Relaxed structures from a DFT study of interstitial Cu in SiO2 (P3221)

They can include metastable forms and reference structures, such as a clean host or a free molecule. Learned potentials proposed many of the starting structures, and made any amorphous part.

A periodic cell (CuO108Si54, charge +1), relaxed in r2SCAN:
163
Lattice="7.3794 -4.2605 -10.8317 0 8.521 -10.8317 7.3794 4.2605 10.8317" pbc="T T T"
O 8.754 5.423 -17.415
O 5.685 3.643 -16.878
Si 6.219 2.259 -16.248
O 7.686 2.501 -15.622
O 7.691 6.045 -15.062
Si 8.682 1.996 -14.453
Si 6.225 6.265 -14.431
Si 11.146 6.252 -14.446
O 8.15 0.613 -13.815
O 5.71 4.872 -13.799
O 10.621 4.862 -13.822
O 8.746 3.11 -13.283
O 6.266 7.388 -13.252
O 11.205 7.363 -13.274
Si 7.206 0.006 -12.651
Si 4.778 4.212 -12.661
Si 9.681 4.261 -12.654
O 6.276 1.151 -12.003
O 3.804 5.338 -12.025
O 8.749 5.43 -12.039
O 8.136 -0.621 -11.486
O 5.695 3.642 -11.461
O 10.6 3.667 -11.464
O 3.258 7.84 -11.461
O 13.069 7.909 -11.468
O 8.104 7.901 -11.426
Si 3.696 6.406 -10.851
Si 8.654 -1.993 -10.835
Si 6.217 2.251 -10.822
Si 11.13 2.28 -10.834
Si 8.686 6.508 -10.845
Si 13.59 6.522 -10.836
O 7.678 2.495 -10.188
O 5.19 6.637 -10.151
O 10.131 6.761 -10.19
Cu 5.252 8.513 -9.895
O 7.677 -2.503 -9.659
O 5.218 1.753 -9.653
O 10.14 1.76 -9.666
O 2.73 5.946 -9.667
O 7.69 5.941 -9.69
O 12.596 6.019 -9.666
Si 6.212 -2.269 -9.017
Si 3.751 1.974 -9.02
Si 8.679 1.992 -9.022
Si 6.273 6.127 -8.983
Si 1.275 6.245 -9.02
Si 11.137 6.255 -9.023
O 8.152 0.607 -8.384
O 5.717 4.775 -8.356
O 10.609 4.87 -8.391
O 8.108 9.134 -8.424
O 13.072 9.126 -8.384
O 3.26 9.199 -8.387
O 6.282 -1.153 -7.85
O 8.742 3.108 -7.854
O 6.316 7.319 -7.88
O 1.399 7.397 -7.896
O 11.193 7.374 -7.858
O 3.801 3.08 -7.835
Si 7.214 0 -7.216
Si 4.738 4.212 -7.184
Si 9.674 4.261 -7.221
Si 2.306 8.54 -7.225
Si 7.228 8.506 -7.22
Si 12.133 8.518 -7.217
O 6.277 1.145 -6.574
O 11.222 1.185 -6.563
O 3.833 5.41 -6.602
O 8.726 5.415 -6.605
O 13.653 5.406 -6.584
O 6.268 9.644 -6.598
O 11.207 9.674 -6.581
O 3.258 7.914 -6.086
O 8.169 7.908 -6.063
O 3.238 -0.609 -6.032
O 8.155 -0.603 -6.048
O 0.768 3.64 -6.037
O 5.664 3.626 -6.004
O 10.601 3.673 -6.033
Si 3.767 -1.997 -5.407
Si 8.686 -1.981 -5.407
Si 6.221 2.242 -5.39
Si 1.301 2.257 -5.401
Si 11.143 2.296 -5.393
Si 3.768 6.529 -5.431
Si 8.688 6.516 -5.422
O 5.227 -1.755 -4.764
O 10.152 -1.754 -4.781
O 2.766 2.481 -4.756
O 7.685 2.487 -4.765
O 12.611 2.52 -4.771
O 10.153 6.736 -4.793
O 5.233 6.774 -4.807
O 2.767 6.03 -4.266
O 7.686 6.025 -4.256
O 5.227 10.27 -4.256
O 5.232 1.737 -4.214
O 10.151 1.776 -4.227
O 12.613 5.994 -4.248
O 10.153 10.267 -4.241
Si 3.767 1.984 -3.59
Si 8.686 1.997 -3.597
Si 13.598 1.996 -3.605
Si 11.145 6.217 -3.626
Si 6.222 6.27 -3.63
Si 8.687 10.495 -3.614
O 8.165 0.606 -2.955
O 13.067 0.611 -2.973
O 10.604 4.84 -2.986
O 5.668 4.886 -3.012
O 8.158 9.117 -2.973
O 3.259 0.599 -2.933
O 11.221 7.331 -2.457
O 3.831 3.106 -2.422
O 8.725 3.1 -2.416
O 13.653 3.11 -2.438
O 6.277 7.371 -2.449
O 8.756 11.612 -2.437
Si 2.306 -0.026 -1.795
Si 7.224 0.007 -1.798
Si 12.133 -0.003 -1.805
Si 4.737 4.301 -1.835
Si 9.675 4.253 -1.8
Si 7.214 8.515 -1.805
O 11.194 1.143 -1.165
O 3.802 5.436 -1.187
O 8.743 5.407 -1.169
O 6.282 9.669 -1.172
O 1.394 1.118 -1.129
O 6.308 1.19 -1.14
O 5.71 3.733 -0.659
O 10.607 3.644 -0.629
O 8.149 7.907 -0.635
Si 11.138 2.26 0.002
Si 6.268 2.381 -0.037
Si 8.678 6.523 0.001
O 12.597 2.494 0.644
O 2.732 2.563 0.64
O 5.217 6.761 0.632
O 10.14 6.753 0.644
O 7.674 11.017 0.639
O 7.689 2.565 0.665
O 5.192 1.875 1.14
O 10.132 1.752 1.168
O 7.677 6.019 1.166
Si 8.686 2.005 1.821
Si 3.695 2.112 1.83
Si 6.217 6.263 1.801
O 10.602 4.848 2.443
O 5.696 4.873 2.442
O 8.138 9.136 2.466
O 8.746 3.088 3.012
O 3.796 3.184 2.999
O 6.274 7.366 2.98
Si 4.776 4.303 3.639
Si 9.68 4.254 3.631
Si 7.206 8.509 3.629
O 8.745 5.406 4.259
O 5.707 3.638 4.775
Si 6.224 2.248 5.411
O 7.691 2.469 6.042
O 7.684 6.013 6.599

A periodic cell (CuO108Si54, charge -1), relaxed in r2SCAN:
163
Lattice="7.3794 -4.2605 -10.8317 0 8.521 -10.8317 7.3794 4.2605 10.8317" pbc="T T T"
O 8.717 5.364 -17.372
O 5.732 3.646 -16.893
Si 6.243 2.257 -16.259
O 7.699 2.453 -15.602
O 7.69 6.056 -15.059
Si 11.113 6.286 -14.463
Si 8.689 1.955 -14.422
Si 6.22 6.272 -14.437
O 8.186 0.584 -13.765
O 5.708 4.875 -13.817
O 10.6 4.9 -13.816
O 8.75 3.112 -13.29
O 6.274 7.368 -13.251
O 11.152 7.414 -13.299
Si 4.755 4.271 -12.66
Si 9.676 4.263 -12.652
Si 7.233 -0.061 -12.61
O 6.284 1.14 -12.047
O 3.83 5.43 -12.029
O 8.747 5.413 -12.004
O 3.274 7.975 -11.578
O 5.675 3.637 -11.496
O 10.618 3.646 -11.491
O 8.182 7.937 -11.512
O 8.058 -0.701 -11.42
O 12.976 7.767 -11.45
Si 6.221 2.245 -10.879
Si 8.662 6.545 -10.856
Si 3.737 6.599 -10.91
Si 11.13 2.26 -10.839
Si 13.468 6.356 -10.831
O 7.677 2.513 -10.236
O 5.178 6.821 -10.215
O 10.1 6.774 -10.163
O 2.698 6.09 -9.772
O 5.22 1.754 -9.705
O 10.123 1.788 -9.667
O 12.498 5.856 -9.669
O 7.633 6.054 -9.714
O 7.824 -1.906 -9.224
Si 6.177 6.298 -9.065
Si 3.779 1.995 -9.034
Si 8.647 2.003 -9.046
Si 1.289 6.241 -9.025
Si 11.088 6.259 -8.995
Si 6.282 -2.07 -8.902
O 5.635 4.912 -8.45
O 8.1 0.663 -8.377
O 8.174 9.139 -8.365
O 10.558 4.913 -8.31
O 3.245 9.121 -8.35
O 13.176 9.254 -8.326
O 8.702 3.134 -7.886
O 1.348 7.353 -7.861
O 6.279 7.39 -7.879
O 11.294 7.431 -7.916
O 3.885 3.074 -7.833
O 6.02 -0.969 -7.714
Si 7.166 0.055 -7.214
Si 9.623 4.239 -7.184
Si 4.768 4.286 -7.241
Si 2.284 8.513 -7.217
Si 7.214 8.524 -7.218
Si 12.213 8.574 -7.231
O 11.163 1.131 -6.607
O 6.365 1.298 -6.572
O 3.779 5.398 -6.615
O 8.684 5.383 -6.555
O 13.69 5.415 -6.612
O 6.279 9.659 -6.564
O 11.227 9.666 -6.573
O 3.244 -0.609 -6.08
O 8.113 -0.62 -6.084
O 5.766 3.789 -6.073
O 8.138 7.892 -6.05
O 0.783 3.645 -6.031
O 10.565 3.607 -6.033
O 3.21 7.881 -6.043
Si 3.773 -1.981 -5.424
Si 8.656 -1.986 -5.435
Si 1.317 2.25 -5.409
Si 11.121 2.219 -5.416
Si 6.301 2.409 -5.422
Si 3.744 6.496 -5.423
Si 8.67 6.514 -5.408
O 5.226 -1.747 -4.773
O 10.129 -1.738 -4.811
O 12.587 2.431 -4.793
O 2.772 2.481 -4.768
O 7.76 2.642 -4.768
O 5.226 6.7 -4.814
O 10.146 6.737 -4.805
O 5.306 1.912 -4.272
O 12.602 6.013 -4.28
O 10.127 10.295 -4.281
O 10.144 1.713 -4.229
O 2.776 5.992 -4.233
O 7.701 6.015 -4.221
O 5.208 10.316 -4.242
Si 3.827 1.985 -3.636
Si 8.691 2.023 -3.599
Si 13.606 1.968 -3.618
Si 6.221 6.231 -3.629
Si 11.15 6.256 -3.63
Si 8.688 10.603 -3.621
O 3.497 0.478 -3.156
O 8.079 0.653 -3.011
O 10.634 4.881 -2.966
O 13.098 0.587 -2.933
O 5.729 4.873 -2.936
O 8.156 9.232 -2.941
O 3.893 3.096 -2.468
O 13.639 3.129 -2.51
O 6.293 7.386 -2.506
O 11.195 7.393 -2.483
O 8.794 11.772 -2.522
O 8.805 3.093 -2.394
Si 2.425 0.154 -1.956
Si 7.195 0.022 -1.814
Si 12.122 -0.007 -1.795
Si 4.773 4.241 -1.79
Si 9.73 4.258 -1.778
Si 7.231 8.505 -1.845
O 1.798 1.581 -1.648
O 3.837 5.404 -1.169
O 6.212 9.566 -1.189
O 6.268 1.151 -1.144
O 11.256 1.159 -1.112
O 8.789 5.401 -1.142
O 8.159 7.892 -0.674
O 5.7 3.653 -0.6
O 10.674 3.661 -0.614
Si 1.202 2.06 -0.014
Si 6.2 2.258 0.036
Si 8.693 6.53 0.007
Cu 0.255 0.113 0.105
Si 11.202 2.287 0.052
O 2.751 2.407 0.565
O 7.681 2.48 0.645
O 5.209 6.773 0.641
O 12.643 2.538 0.7
O 10.138 6.812 0.667
O 7.537 10.901 0.685
O 5.218 1.753 1.208
O 10.158 1.78 1.184
O 7.673 6.029 1.156
Si 3.7 1.981 1.76
Si 8.689 2.001 1.81
Si 6.212 6.258 1.801
O 5.676 4.881 2.436
O 10.604 4.868 2.399
O 8.211 9.097 2.452
O 3.781 3.116 2.926
O 8.735 3.124 2.971
O 6.3 7.375 2.97
Si 4.716 4.244 3.574
Si 9.69 4.267 3.59
Si 7.247 8.507 3.617
O 8.772 5.431 4.219
O 5.656 3.639 4.745
Si 6.203 2.279 5.409
O 7.662 2.531 6.041
O 7.659 5.968 6.529

A periodic cell (CuO108Si54, atomic moments summing to 0.6 μB), relaxed in r2SCAN:
163
Lattice="7.3794 -4.2605 -10.8317 0 8.521 -10.8317 7.3794 4.2605 10.8317" pbc="T T T"
O 8.733 5.397 -17.395
O 5.721 3.638 -16.891
Si 6.23 2.249 -16.252
O 7.692 2.465 -15.611
O 7.687 6.03 -15.066
Si 8.678 1.973 -14.426
Si 6.221 6.256 -14.435
Si 11.126 6.25 -14.445
O 8.163 0.593 -13.782
O 5.702 4.866 -13.806
O 10.604 4.87 -13.799
O 8.725 3.111 -13.276
O 6.276 7.369 -13.264
O 11.189 7.371 -13.272
Si 7.222 -0.025 -12.613
Si 9.67 4.247 -12.633
Si 4.756 4.26 -12.644
O 6.277 1.148 -12.016
O 3.826 5.422 -12.021
O 8.751 5.404 -11.99
O 5.677 3.643 -11.468
O 10.607 3.62 -11.474
O 13.066 7.795 -11.478
O 3.252 7.946 -11.522
O 8.156 7.914 -11.485
O 8.108 -0.637 -11.427
Si 3.748 6.558 -10.874
Si 8.641 -2.072 -10.831
Si 11.125 2.234 -10.829
Si 6.218 2.256 -10.843
Si 13.506 6.364 -10.826
Si 8.659 6.528 -10.836
O 7.681 2.5 -10.206
O 5.189 6.79 -10.197
O 10.107 6.769 -10.164
O 10.125 1.74 -9.66
O 5.231 1.755 -9.663
O 12.522 5.91 -9.66
O 7.644 6.029 -9.684
O 2.711 6.056 -9.734
O 7.769 -2.135 -9.341
Si 3.776 1.988 -9.014
Si 8.658 1.97 -9.031
Si 1.291 6.24 -9.016
Si 11.087 6.241 -8.996
Si 6.189 6.275 -9.038
Si 6.219 -2.132 -8.906
O 8.104 0.601 -8.392
O 5.652 4.893 -8.411
O 10.566 4.868 -8.352
O 3.24 9.12 -8.373
O 8.164 9.126 -8.369
O 13.109 9.202 -8.349
O 8.725 3.078 -7.851
O 1.343 7.38 -7.878
O 6.27 7.382 -7.864
O 11.248 7.384 -7.873
O 3.847 3.091 -7.832
O 6.102 -1.039 -7.717
Si 7.183 0.042 -7.188
Si 9.644 4.222 -7.195
Si 4.753 4.277 -7.22
Si 2.289 8.522 -7.217
Si 7.214 8.514 -7.212
Si 12.166 8.537 -7.212
O 11.197 1.141 -6.598
O 6.335 1.263 -6.576
O 3.78 5.401 -6.59
O 8.708 5.375 -6.574
O 13.67 5.396 -6.593
O 6.285 9.662 -6.566
O 11.205 9.651 -6.56
O 3.241 -0.62 -6.061
O 8.133 -0.609 -6.05
O 0.785 3.638 -6.046
O 10.591 3.621 -6.031
O 5.733 3.744 -6.049
O 3.208 7.889 -6.046
O 8.138 7.879 -6.046
Si 3.766 -1.996 -5.41
Si 8.671 -1.99 -5.415
Si 11.141 2.235 -5.412
Si 1.319 2.253 -5.409
Si 6.286 2.37 -5.413
Si 3.744 6.509 -5.411
Si 8.666 6.494 -5.413
O 5.226 -1.764 -4.771
O 10.138 -1.756 -4.78
O 2.783 2.484 -4.776
O 12.604 2.462 -4.777
O 7.751 2.581 -4.776
O 5.219 6.726 -4.794
O 10.131 6.731 -4.782
O 5.303 1.854 -4.253
O 12.599 6.015 -4.262
O 10.162 1.714 -4.233
O 2.768 6.01 -4.224
O 7.679 5.974 -4.247
O 5.218 10.279 -4.232
O 10.138 10.288 -4.248
Si 3.823 1.983 -3.639
Si 8.702 1.999 -3.605
Si 13.613 1.984 -3.606
Si 6.212 6.209 -3.628
Si 11.142 6.248 -3.614
Si 8.685 10.554 -3.607
O 3.423 0.506 -3.115
O 8.128 0.622 -2.993
O 5.681 4.842 -2.972
O 10.633 4.865 -2.96
O 13.102 0.595 -2.94
O 8.152 9.181 -2.945
O 13.655 3.11 -2.454
O 6.31 7.333 -2.473
O 11.198 7.378 -2.459
O 8.778 11.71 -2.475
O 3.851 3.061 -2.437
O 8.786 3.087 -2.414
Si 2.417 0.07 -1.921
Si 7.207 0.008 -1.813
Si 12.135 -0.018 -1.806
Si 4.754 4.227 -1.795
Si 9.713 4.244 -1.788
Si 7.238 8.47 -1.827
O 1.659 1.425 -1.492
O 6.277 1.151 -1.164
O 3.818 5.381 -1.166
O 6.235 9.55 -1.164
O 11.26 1.124 -1.098
O 8.772 5.383 -1.145
O 8.18 7.884 -0.656
O 5.699 3.646 -0.618
O 10.654 3.635 -0.626
Cu 0.133 0.209 0.017
Si 6.217 2.256 0.017
Si 11.176 2.269 0.046
Si 8.697 6.507 0.011
O 2.764 2.453 0.611
O 7.688 2.479 0.643
O 5.206 6.737 0.648
O 12.627 2.534 0.693
O 10.149 6.763 0.66
O 7.584 10.96 0.666
O 5.227 1.751 1.188
O 10.156 1.764 1.193
O 7.678 6.019 1.163
Si 3.741 1.984 1.79
Si 8.684 1.989 1.817
Si 6.216 6.237 1.807
O 5.704 4.852 2.45
O 10.617 4.861 2.436
O 8.165 9.112 2.446
O 3.81 3.102 2.963
O 8.738 3.111 2.979
O 6.29 7.357 2.973
Si 4.746 4.242 3.603
Si 9.684 4.254 3.608
Si 7.225 8.498 3.619
O 8.758 5.408 4.246
O 5.669 3.637 4.788
Si 6.212 2.261 5.426
O 7.671 2.512 6.062
O 7.684 6.001 6.57

A periodic cell (CuO108Si54, charge +2, atomic moments summing to 1 μB), relaxed in r2SCAN:
163
Lattice="7.3794 -4.2605 -10.8317 0 8.521 -10.8317 7.3794 4.2605 10.8317" pbc="T T T"
O 8.819 5.449 -17.469
O 5.703 3.672 -16.889
Si 6.22 2.279 -16.263
O 7.675 2.527 -15.611
O 7.709 6.023 -15.103
Si 8.674 2.001 -14.456
Si 6.246 6.231 -14.461
Si 11.158 6.247 -14.444
O 8.152 0.605 -13.84
O 5.728 4.834 -13.842
O 10.628 4.85 -13.835
O 8.755 3.091 -13.266
O 11.209 7.35 -13.263
O 6.294 7.32 -13.242
Si 7.223 0.003 -12.662
Si 4.793 4.184 -12.702
Si 9.71 4.234 -12.656
O 3.817 5.333 -12.087
O 6.295 1.153 -12.019
O 8.774 5.39 -12.02
O 8.172 -0.606 -11.5
O 5.701 3.646 -11.479
O 10.644 3.644 -11.477
O 13.078 7.898 -11.455
O 3.336 7.867 -11.423
O 8.167 7.861 -11.428
Si 3.688 6.365 -10.9
Si 8.676 -1.965 -10.823
Si 6.242 2.256 -10.841
Si 8.747 6.473 -10.836
O 7.704 2.5 -10.207
O 5.207 6.66 -10.222
O 10.18 6.722 -10.174
Cu 5.186 8.519 -9.931
O 10.163 1.75 -9.663
O 5.247 1.772 -9.664
O 2.755 5.917 -9.694
O 7.718 5.958 -9.674
O 7.705 -2.483 -9.648
O 12.64 6.004 -9.638
Si 6.228 -2.252 -9.026
Si 3.783 1.997 -9.033
Si 8.696 1.986 -9.036
Si 1.297 6.225 -9.032
Si 6.29 6.168 -9.019
Si 11.182 6.235 -8.994
O 8.159 0.602 -8.403
O 10.649 4.855 -8.352
O 13.078 9.142 -8.401
O 3.335 9.174 -8.432
O 8.17 9.18 -8.428
O 5.741 4.883 -8.292
O 6.21 7.569 -8.144
O 6.287 -1.144 -7.852
O 3.838 3.126 -7.872
O 8.76 3.094 -7.862
O 1.458 7.395 -7.929
O 11.212 7.378 -7.853
Si 7.219 8.586 -7.272
Si 7.224 0.008 -7.225
Si 4.741 4.243 -7.166
Si 9.683 4.24 -7.21
Si 2.352 8.537 -7.247
Si 12.145 8.537 -7.227
O 6.294 1.159 -6.58
O 3.819 5.427 -6.59
O 8.706 5.387 -6.624
O 13.677 5.431 -6.603
O 6.294 9.724 -6.617
O 11.209 9.692 -6.595
O 11.215 1.202 -6.541
O 8.168 -0.601 -6.059
O 8.052 7.827 -6.145
O 3.303 7.935 -6.101
O 3.247 -0.59 -6.023
O 5.662 3.639 -5.997
O 0.771 3.655 -6.015
O 10.571 3.666 -5.988
Si 8.659 6.493 -5.451
Si 3.778 -1.986 -5.414
Si 8.712 -1.981 -5.433
Si 1.295 2.259 -5.401
Si 6.226 2.252 -5.395
Si 11.12 2.293 -5.35
Si 3.773 6.546 -5.42
O 5.241 -1.755 -4.77
O 10.167 -1.754 -4.783
O 2.763 2.46 -4.759
O 7.685 2.508 -4.764
O 5.245 6.781 -4.81
O 10.121 6.77 -4.833
O 12.586 2.517 -4.73
O 7.685 6.012 -4.26
O 12.585 6.002 -4.296
O 2.763 6.059 -4.266
O 5.241 10.276 -4.255
O 5.245 1.74 -4.214
O 10.122 1.751 -4.192
O 10.167 10.275 -4.243
Si 11.12 6.228 -3.676
Si 3.773 1.975 -3.604
Si 8.66 2.029 -3.573
Si 13.6 1.98 -3.594
Si 6.226 6.268 -3.629
Si 8.712 10.502 -3.592
O 13.085 0.587 -2.967
O 5.664 4.881 -3.027
O 10.573 4.853 -3.038
O 8.169 9.122 -2.966
O 3.305 0.585 -2.922
O 8.055 0.693 -2.879
O 11.215 7.32 -2.486
O 3.818 3.096 -2.435
O 8.706 3.136 -2.402
O 13.676 3.09 -2.424
O 6.295 7.362 -2.445
O 8.819 11.594 -2.388
Si 4.74 4.279 -1.859
Si 7.219 -0.065 -1.755
Si 2.353 -0.017 -1.777
Si 12.146 -0.017 -1.799
Si 9.684 4.281 -1.816
Si 7.225 8.513 -1.8
O 11.215 1.143 -1.173
O 3.838 5.398 -1.155
O 8.763 5.428 -1.164
O 6.288 9.665 -1.172
O 1.459 1.125 -1.095
O 6.209 0.953 -0.884
O 5.738 3.638 -0.73
O 10.649 3.665 -0.674
O 8.159 7.918 -0.621
Si 11.183 2.286 -0.032
Si 6.289 2.353 -0.006
Si 3.782 6.525 0.008
Si 8.697 6.535 0.01
Si 6.228 10.772 0.002
O 12.64 2.516 0.614
O 7.717 2.561 0.65
O 5.246 6.749 0.641
O 10.163 6.771 0.638
O 7.705 11.002 0.626
O 2.755 2.603 0.67
O 10.18 1.797 1.147
O 5.206 1.857 1.194
O 7.704 6.02 1.181
Si 8.748 2.047 1.81
Si 6.243 6.265 1.816
Si 3.688 2.154 1.875
O 5.703 4.874 2.454
O 10.646 4.878 2.452
O 8.175 9.125 2.477
O 8.774 3.132 2.992
O 6.296 7.368 2.993
O 3.819 3.187 3.061
Si 9.71 4.288 3.629
Si 7.224 8.517 3.637
Si 4.793 4.337 3.677
O 8.755 5.431 4.239
O 5.727 3.687 4.817
Si 6.246 2.29 5.436
O 7.709 2.496 6.078
O 7.676 5.991 6.586

A periodic cell (CuO48Si24, charge +1), relaxed in r2SCAN:
73
Lattice="-4.9196 -8.521 0 -9.8392 0 0 0 0 -10.8317" pbc="T T T"
Si -8.584 -6.284 -10.814
Si -6.165 -2.001 -10.823
O -12.033 -5.862 -10.175
O -4.723 -1.725 -10.168
O -7.152 -6.017 -10.12
O -9.564 -1.832 -10.083
Cu -8.778 -0.003 -9.931
O -4.644 -6.698 -9.779
O -9.638 -6.8 -9.694
O -7.116 -2.668 -9.688
O -2.235 -2.507 -9.744
Si -11.081 -6.527 -9.038
Si -6.098 -6.502 -9.015
Si -8.532 -2.468 -8.955
Si -3.667 -2.24 -9.049
O -11.775 -7.925 -8.543
O -6.499 -7.934 -8.396
O -9.117 -3.838 -8.393
O -4.139 -3.629 -8.388
O -3.535 -1.109 -7.907
O -10.98 -5.547 -7.762
O -5.955 -5.417 -7.845
O -8.419 -1.338 -7.787
Si -10.046 -4.37 -7.166
Si -5.006 -4.284 -7.191
Si -7.547 -0.083 -7.217
Si -2.563 -0.011 -7.24
O -8.384 -7.347 -6.625
O -10.943 -3.162 -6.598
O -13.423 -7.51 -6.527
O -5.932 -3.161 -6.503
O -6.448 -0.607 -6.171
O -4.025 -4.948 -6.095
O -1.66 -0.657 -6.073
O -9.085 -4.91 -5.995
Si -13.406 -6.332 -5.403
Si -8.473 -6.284 -5.411
Si -10.962 -2.034 -5.433
Si -5.976 -1.962 -5.418
O -11.922 -6.175 -4.794
O -7.01 -6.003 -4.798
O -9.485 -1.796 -4.835
O -4.518 -1.69 -4.792
O -9.435 -6.841 -4.237
O -4.566 -6.733 -4.201
O -2.09 -2.522 -4.235
O -7.004 -2.358 -4.237
Si -10.895 -6.568 -3.612
Si -6.042 -6.491 -3.6
Si -8.488 -2.195 -3.63
Si -3.552 -2.243 -3.618
O -6.576 -7.868 -2.956
O -4.157 -3.617 -3.029
O -11.364 -7.922 -2.854
O -8.945 -3.578 -2.935
O -10.852 -5.366 -2.531
O -8.506 -1.013 -2.51
O -6.021 -5.361 -2.437
O -3.463 -1.175 -2.408
Si -5.125 -4.157 -1.863
Si -7.481 -8.513 -1.791
Si -12.469 -8.444 -1.814
Si -9.928 -4.242 -1.84
O -6.059 -2.978 -1.27
O -13.339 -7.186 -1.246
O -10.877 -3.108 -1.188
O -8.452 -7.414 -1.125
O -9.062 -4.896 -0.642
O -4.202 -4.691 -0.633
O -1.577 -0.59 -0.634
O -6.869 -0.605 -0.484
Si -3.612 -6.061 -0.074
Si -1.179 -2.024 -0.016

A periodic cell (CuO108Si54, charge -1), relaxed in r2SCAN:
163
Lattice="7.3794 -4.2605 -10.8317 0 8.521 -10.8317 7.3794 4.2605 10.8317" pbc="T T T"
O 8.718 5.369 -17.369
O 5.729 3.64 -16.885
Si 6.24 2.25 -16.254
O 7.696 2.449 -15.598
O 7.69 6.052 -15.055
Si 11.115 6.275 -14.451
Si 8.685 1.948 -14.417
Si 6.221 6.268 -14.43
O 8.18 0.576 -13.764
O 5.706 4.871 -13.812
O 10.603 4.89 -13.805
O 8.745 3.107 -13.287
O 11.155 7.401 -13.284
O 6.28 7.363 -13.242
Si 4.759 4.264 -12.65
Si 7.236 -0.066 -12.599
Si 9.678 4.249 -12.642
O 6.286 1.137 -12.042
O 3.832 5.421 -12.02
O 8.753 5.399 -11.989
O 3.273 7.962 -11.559
O 5.683 3.632 -11.486
O 10.623 3.625 -11.488
O 13.018 7.745 -11.475
O 8.183 7.921 -11.499
O 8.071 -0.695 -11.41
Si 6.227 2.24 -10.87
Si 3.748 6.586 -10.896
Si 13.492 6.335 -10.828
Si 8.67 6.532 -10.841
O 7.685 2.506 -10.231
O 5.195 6.806 -10.213
O 10.116 6.76 -10.161
O 5.231 1.748 -9.692
O 10.133 1.766 -9.666
O 12.524 5.874 -9.651
O 7.647 6.043 -9.692
O 2.723 6.078 -9.745
O 7.826 -1.924 -9.211
Si 6.188 6.29 -9.053
Si 3.789 1.988 -9.026
Si 8.658 1.988 -9.046
Si 1.298 6.238 -9.027
Si 11.103 6.254 -8.988
Si 6.283 -2.081 -8.889
O 8.11 0.646 -8.382
O 5.649 4.906 -8.43
O 8.171 9.133 -8.359
O 10.584 4.892 -8.322
O 3.256 9.115 -8.337
O 13.163 9.244 -8.321
O 8.717 3.118 -7.884
O 1.339 7.366 -7.876
O 6.275 7.388 -7.871
O 11.283 7.422 -7.898
O 3.887 3.073 -7.829
O 6.033 -0.986 -7.69
Si 7.177 0.049 -7.21
Si 9.64 4.232 -7.195
Si 4.768 4.282 -7.229
Si 2.279 8.512 -7.214
Si 7.213 8.521 -7.21
Si 12.204 8.568 -7.218
O 11.17 1.131 -6.6
O 6.379 1.305 -6.589
O 3.777 5.394 -6.608
O 8.704 5.388 -6.58
O 13.691 5.405 -6.604
O 6.282 9.659 -6.555
O 11.223 9.663 -6.556
O 3.246 -0.607 -6.069
O 8.125 -0.613 -6.069
O 5.756 3.78 -6.053
O 0.789 3.639 -6.03
O 10.566 3.608 -6.027
O 3.194 7.871 -6.036
O 8.137 7.885 -6.044
Si 3.774 -1.979 -5.414
Si 8.661 -1.987 -5.426
Si 1.319 2.244 -5.404
Si 11.123 2.222 -5.411
Si 6.3 2.396 -5.421
Si 3.737 6.49 -5.417
Si 8.673 6.502 -5.416
O 5.228 -1.749 -4.762
O 10.132 -1.747 -4.798
O 12.588 2.442 -4.788
O 2.776 2.467 -4.759
O 7.756 2.631 -4.76
O 5.217 6.699 -4.803
O 10.139 6.728 -4.79
O 5.306 1.866 -4.285
O 7.692 5.978 -4.251
O 12.599 6.007 -4.275
O 10.13 10.298 -4.268
O 10.147 1.71 -4.225
O 2.771 5.982 -4.227
O 5.211 10.302 -4.227
Si 3.834 1.962 -3.634
Si 8.693 2.016 -3.595
Si 13.605 1.968 -3.614
Si 6.224 6.21 -3.636
Si 11.149 6.247 -3.62
Si 8.691 10.599 -3.606
O 3.5 0.458 -3.147
O 8.092 0.644 -2.998
O 10.636 4.869 -2.959
O 13.086 0.582 -2.948
O 5.731 4.852 -2.946
O 8.162 9.228 -2.925
O 3.915 3.071 -2.467
O 13.643 3.116 -2.493
O 6.32 7.359 -2.511
O 11.201 7.383 -2.472
O 8.793 11.767 -2.503
O 8.801 3.085 -2.391
Si 2.432 0.143 -1.939
Si 7.202 0.014 -1.803
Si 12.133 -0.019 -1.796
Si 4.781 4.227 -1.791
Si 9.732 4.245 -1.774
Si 7.238 8.486 -1.837
O 1.818 1.573 -1.628
O 3.843 5.388 -1.172
O 6.199 9.525 -1.172
O 6.273 1.143 -1.136
O 11.277 1.136 -1.085
O 8.792 5.388 -1.134
O 8.168 7.881 -0.665
O 5.712 3.649 -0.599
O 10.676 3.643 -0.615
Cu 0.148 0.157 0.011
Si 1.194 2.057 -0.003
Si 6.205 2.252 0.041
Si 3.757 6.499 -0.006
Si 8.7 6.517 0.015
Si 11.208 2.278 0.066
O 2.745 2.393 0.583
O 5.216 6.747 0.643
O 7.684 2.476 0.653
O 12.64 2.55 0.724
O 10.147 6.794 0.671
O 7.573 10.88 0.655
O 5.222 1.754 1.214
O 10.159 1.77 1.193
O 7.683 6.018 1.166
Si 3.704 1.976 1.771
Si 8.691 1.994 1.819
Si 6.22 6.246 1.808
O 10.614 4.863 2.412
O 5.692 4.872 2.456
O 8.214 9.101 2.46
O 3.788 3.112 2.938
O 8.742 3.119 2.978
O 6.306 7.373 2.966
Si 4.722 4.239 3.589
Si 9.694 4.265 3.598
Si 7.251 8.504 3.621
O 8.77 5.426 4.223
O 5.652 3.634 4.77
Si 6.205 2.272 5.425
O 7.664 2.524 6.056
O 7.659 5.968 6.535
